Relaxed structures: Ti2MnIr2CuGa2

In Ti2MnIr2CuGa2, every Mn atom was replaced by V, Fe or Co. Each began in the structure of Ti2MnIr2CuGa2, and the atoms and the lattice relaxed within its symmetry.

Ti2MnIr2CuGa2 (P-4m2), relaxed in HISS:
{"group": "P-4m2", "cell": {"a": 4.218, "c": 6.068}, "sites": [["Cu", "1c", 0.5, 0.5, 0.5], ["Ga", "2g", 0, 0.5, 0.7557], ["Ir", "1b", 0.5, 0.5, 0], ["Ir", "1d", 0, 0, 0.5], ["Mn", "1a", 0, 0, 0], ["Ti", "2g", 0, 0.5, 0.2381]]}

Ti2VIr2CuGa2 (P-4m2), spin-polarized, relaxed in PBEsol:
{"group": "P-4m2", "cell": {"a": 4.259, "c": 6.118}, "sites": [["Cu", "1c", 0.5, 0.5, 0.5], ["Ga", "2g", 0, 0.5, 0.7456], ["Ir", "1b", 0.5, 0.5, 0], ["Ir", "1d", 0, 0, 0.5], ["Ti", "2g", 0, 0.5, 0.249], ["V", "1a", 0, 0, 0]]}

Ti2VIr2CuGa2 (P-4m2), spin-polarized, relaxed in HSE06:
{"group": "P-4m2", "cell": {"a": 4.303, "c": 6.113}, "sites": [["Cu", "1c", 0.5, 0.5, 0.5], ["Ga", "2g", 0, 0.5, 0.7445], ["Ir", "1b", 0.5, 0.5, 0], ["Ir", "1d", 0, 0, 0.5], ["Ti", "2g", 0, 0.5, 0.2507], ["V", "1a", 0, 0, 0]]}

Ti2VIr2CuGa2 (P-4m2), spin-polarized, relaxed in HISS:
{"group": "P-4m2", "cell": {"a": 4.293, "c": 6.086}, "sites": [["Cu", "1c", 0.5, 0.5, 0.5], ["Ga", "2g", 0, 0.5, 0.7448], ["Ir", "1b", 0.5, 0.5, 0], ["Ir", "1d", 0, 0, 0.5], ["Ti", "2g", 0, 0.5, 0.2514], ["V", "1a", 0, 0, 0]]}

Ti2FeIr2CuGa2 (P-4m2), relaxed in r2SCAN:
{"group": "P-4m2", "cell": {"a": 4.241, "c": 6.038}, "sites": [["Cu", "1c", 0.5, 0.5, 0.5], ["Fe", "1a", 0, 0, 0], ["Ga", "2g", 0, 0.5, 0.7486], ["Ir", "1b", 0.5, 0.5, 0], ["Ir", "1d", 0, 0, 0.5], ["Ti", "2g", 0, 0.5, 0.2455]]}

Ti2FeIr2CuGa2 (P-4m2), relaxed in PBEsol:
{"group": "P-4m2", "cell": {"a": 4.219, "c": 6.021}, "sites": [["Cu", "1c", 0.5, 0.5, 0.5], ["Fe", "1a", 0, 0, 0], ["Ga", "2g", 0, 0.5, 0.7482], ["Ir", "1b", 0.5, 0.5, 0], ["Ir", "1d", 0, 0, 0.5], ["Ti", "2g", 0, 0.5, 0.2442]]}

Ti2FeIr2CuGa2 (P-4m2), relaxed in HSE06:
{"group": "P-4m2", "cell": {"a": 4.24, "c": 6.037}, "sites": [["Cu", "1c", 0.5, 0.5, 0.5], ["Fe", "1a", 0, 0, 0], ["Ga", "2g", 0, 0.5, 0.7493], ["Ir", "1b", 0.5, 0.5, 0], ["Ir", "1d", 0, 0, 0.5], ["Ti", "2g", 0, 0.5, 0.2452]]}

Ti2FeIr2CuGa2 (P-4m2), relaxed in HISS:
{"group": "P-4m2", "cell": {"a": 4.225, "c": 6.015}, "sites": [["Cu", "1c", 0.5, 0.5, 0.5], ["Fe", "1a", 0, 0, 0], ["Ga", "2g", 0, 0.5, 0.7497], ["Ir", "1b", 0.5, 0.5, 0], ["Ir", "1d", 0, 0, 0.5], ["Ti", "2g", 0, 0.5, 0.2456]]}

Ti2CoIr2CuGa2 (P-4m2), spin-polarized, relaxed in PBEsol:
{"group": "P-4m2", "cell": {"a": 4.236, "c": 6.02}, "sites": [["Co", "1a", 0, 0, 0], ["Cu", "1c", 0.5, 0.5, 0.5], ["Ga", "2g", 0, 0.5, 0.7498], ["Ir", "1b", 0.5, 0.5, 0], ["Ir", "1d", 0, 0, 0.5], ["Ti", "2g", 0, 0.5, 0.2451]]}

Ti2CoIr2CuGa2 (P-4m2), spin-polarized, relaxed in HSE06:
{"group": "P-4m2", "cell": {"a": 4.256, "c": 6.108}, "sites": [["Co", "1a", 0, 0, 0], ["Cu", "1c", 0.5, 0.5, 0.5], ["Ga", "2g", 0, 0.5, 0.7519], ["Ir", "1b", 0.5, 0.5, 0], ["Ir", "1d", 0, 0, 0.5], ["Ti", "2g", 0, 0.5, 0.2452]]}

Ti2CoIr2CuGa2 (P-4m2), spin-polarized, relaxed in HISS:
{"group": "P-4m2", "cell": {"a": 4.245, "c": 6.083}, "sites": [["Co", "1a", 0, 0, 0], ["Cu", "1c", 0.5, 0.5, 0.5], ["Ga", "2g", 0, 0.5, 0.7514], ["Ir", "1b", 0.5, 0.5, 0], ["Ir", "1d", 0, 0, 0.5], ["Ti", "2g", 0, 0.5, 0.246]]}
